Relaxed structures: NbN

In NbN, every N atom was replaced by C or As. Each began in the structure of NbN, and the atoms and the lattice relaxed within its symmetry.

NbN (P63/mmc), relaxed in LDA (VASP):
{"group": "P6_3/mmc", "cell": {"a": 2.963, "c": 5.523}, "sites": [["N", "2a", 0, 0, 0], ["Nb", "2c", "1/3", "2/3", 0.25]]}

NbN (P63/mmc), relaxed in PBE (CP2K):
{"group": "P6_3/mmc", "cell": {"a": 2.995, "c": 5.585}, "sites": [["N", "2a", 0, 0, 0], ["Nb", "2c", "1/3", "2/3", 0.25]]}

NbC (P63/mmc), relaxed in PBEsol (Quantum ESPRESSO):
{"group": "P6_3/mmc", "cell": {"a": 3.093, "c": 5.296}, "sites": [["C", "2a", 0, 0, 0], ["Nb", "2c", "1/3", "2/3", 0.25]]}

NbC (P63/mmc), relaxed in LDA (VASP):
{"group": "P6_3/mmc", "cell": {"a": 3.099, "c": 5.301}, "sites": [["C", "2a", 0, 0, 0], ["Nb", "2c", "1/3", "2/3", 0.25]]}

NbC (P63/mmc), relaxed in SCAN (VASP):
{"group": "P6_3/mmc", "cell": {"a": 3.129, "c": 5.366}, "sites": [["C", "2a", 0, 0, 0], ["Nb", "2c", "1/3", "2/3", 0.25]]}

NbC (P63/mmc), relaxed in PBE (CP2K):
{"group": "P6_3/mmc", "cell": {"a": 3.125, "c": 5.365}, "sites": [["C", "2a", 0, 0, 0], ["Nb", "2c", "1/3", "2/3", 0.25]]}

NbAs (P63/mmc), unstable to distortion according to a learned potential, relaxed in PBEsol (Quantum ESPRESSO):
{"group": "P6_3/mmc", "cell": {"a": 3.393, "c": 6.974}, "sites": [["As", "2a", 0, 0, 0], ["Nb", "2c", "1/3", "2/3", 0.25]]}

NbAs (P63/mmc), unstable to distortion according to a learned potential, relaxed in LDA (VASP):
{"group": "P6_3/mmc", "cell": {"a": 3.382, "c": 6.955}, "sites": [["As", "2a", 0, 0, 0], ["Nb", "2c", "1/3", "2/3", 0.25]]}

NbAs (P63/mmc), unstable to distortion according to a learned potential, relaxed in SCAN (VASP):
{"group": "P6_3/mmc", "cell": {"a": 3.42, "c": 7.011}, "sites": [["As", "2a", 0, 0, 0], ["Nb", "2c", "1/3", "2/3", 0.25]]}

NbAs (P63/mmc), unstable to distortion according to a learned potential, relaxed in PBE (CP2K):
{"group": "P6_3/mmc", "cell": {"a": 3.455, "c": 7.032}, "sites": [["As", "2a", 0, 0, 0], ["Nb", "2c", "1/3", "2/3", 0.25]]}

NbC (P63/mmc), held on the lattice of NbN, relaxed in PBEsol (Quantum ESPRESSO):
{"group": "P6_3/mmc", "cell": {"a": 2.958, "c": 5.504}, "sites": [["C", "2a", 0, 0, 0], ["Nb", "2c", "1/3", "2/3", 0.25]]}

NbC (P63/mmc), held on the lattice of NbN, relaxed in LDA (VASP):
{"group": "P6_3/mmc", "cell": {"a": 2.963, "c": 5.523}, "sites": [["C", "2a", 0, 0, 0], ["Nb", "2c", "1/3", "2/3", 0.25]]}

NbC (P63/mmc), held on the lattice of NbN, relaxed in SCAN (VASP):
{"group": "P6_3/mmc", "cell": {"a": 2.987, "c": 5.62}, "sites": [["C", "2a", 0, 0, 0], ["Nb", "2c", "1/3", "2/3", 0.25]]}

NbC (P63/mmc), held on the lattice of NbN, relaxed in PBE (CP2K):
{"group": "P6_3/mmc", "cell": {"a": 2.995, "c": 5.585}, "sites": [["C", "2a", 0, 0, 0], ["Nb", "2c", "1/3", "2/3", 0.25]]}
